Tetragonal Ti2RuAl3 from first principles

The starting structure is that of TiAl2 (I4_1/amd), with 1/4 of the Al replaced by Ru in one ordered arrangement.

Structure relaxed by PBEsol in the program VASP. Relaxed separately: the machine-learned potential MACE-MPA-0.

Computing times, on virtual CPUs of a shared server
Method | k-points | One run
PBEsol (VASP) | 8×8×8 | 3.7 min on 2 CPUs
MS2 (VASP) | 8×8×8 | 2.4 min on 6 CPUs
MACE-MPA-0 | n/a | under 1 s on 1 CPU
One run is the wall time to compute the 12-atom cell from scratch, at fixed geometry with those k-points, plus any analysis of its bands, orbitals and charges, which differs between methods.

The density of states is a broadened average over interpolated bands, and can be 20% or more from the value at the Fermi level itself. The k-mesh alone can make changes of about 3% in the density of states, so its trend here is hardly resolved.

The crystal is tetragonal (I-4m2). Its primitive cell in extended XYZ format, in Å:
12
Lattice="0 -4.0253 0 -4.0253 0 0 2.0126 -2.0126 -11.335" pbc="T T T"
Al -2.013 -2.013 -1.654
Al -2.013 -2.013 -5.674
Al 0 -4.025 -5.66
Al 0 -2.013 -3.602
Al 0 -2.013 -7.733
Al 0 -4.025 -9.681
Ti -2.013 -4.025 -7.569
Ti 0 -4.025 -1.59
Ti -2.013 -4.025 -3.766
Ti -2.013 -2.013 -9.745
Ru -2.013 -4.025 -11.297
Ru -2.013 -4.025 -0.038

Property | Method and value
Formation energy (eV/atom) | PBEsol gives −0.472, MACE-MPA-0 gives −0.492
Bulk modulus (GPa) | MACE-MPA-0 gives 124
Density of states within 0.4 eV of E_F (states/eV per atom) | PBEsol gives 0.54

At 0 K, MACE-MPA-0 finds no imaginary vibration in a supercell of 48 atoms.